Crystal record: YbInSn (P63/mmc)

YbInSn was modelled from YbHgSn (P63mc) by replacing Hg by In.

How was it computed?
The geometry is from PBEsol (our DFT code, 420 eV cutoff) under symmetry constraints. Single-point runs followed with all-electron LDA (FLEUR). Values from the hybrid HISS (our DFT code) and r2SCAN (our DFT code) follow a separate relaxation.

Computing times, on virtual CPUs of a shared AMD EPYC server
Method | k-points | One run
PBEsol (our DFT code) | 9×9×5 | 44 s on 1 CPU
LDA (FLEUR) | 9×9×5 | not given
r2SCAN (our DFT code) | 9×9×5 | 39 s on 1 CPU
HISS (our DFT code) | 7×7×4 | 3.6 min on 8 CPUs
One run is the wall time to compute the 6-atom cell from scratch, at fixed geometry with those k-points, plus any analysis of its bands, orbitals and charges, which differs between methods.

A machine-learned potential finds that this structure, once disturbed, distorts and gains at least 25 meV per atom. HISS tends to make a metal's bands too wide and its moments too large, so a GGA is often nearer to measurement. HISS is a doubly range-separated hybrid on PBE, with exact exchange only at middle range. The density of states is a broadened average over interpolated bands, and can be 20% or more from the value at the Fermi level itself. A review of the runs doubts the density of states from PBEsol (our DFT code), r2SCAN (our DFT code) and LDA (FLEUR), as the average over energy may be far from the value at the Fermi level itself, and can even change the other way.

Where are the atoms?
The crystal is hexagonal (P63/mmc). Its primitive cell in POSCAR format:
YbInSn
1.0
-2.5528 4.4215 0
-2.5528 -4.4215 0
0 0 6.618
Sn Yb In
2 2 2
Direct
0.3333 0.6667 0.742
0.6667 0.3333 0.242
0 0 0.992
0 0 0.492
0.3333 0.6667 0.242
0.6667 0.3333 0.742

What is known of its stability?
At 0 K, PBEsol finds no imaginary vibration at the zone centre, though r2SCAN finds a vibration that is very soft or unstable.

What does the calculation predict?
Property | PBEsol | HISS | r2SCAN | LDA
Formation energy (eV/atom) | −0.472 | n/a | −0.487 | n/a
Volume per atom (Å³) | 24.90 | 26.70 | 25.75 | n/a
Bulk modulus (GPa) | 52 | n/a | 50 | n/a
Density of states at E_F (states/eV per atom) | 0.81 | 0.38 | 0.69 | 0.62
Shear modulus (GPa) | 19 | n/a | 18 | n/a
Highest phonon at Γ (cm⁻¹) | 143 | n/a | 139 | n/a

It has no band gap in PBEsol, and the states at the Fermi level are mainly Yb f. It has none in HISS either. The machine-learned potential PET-OMat-S has no result, as it relaxes the parent to another structure.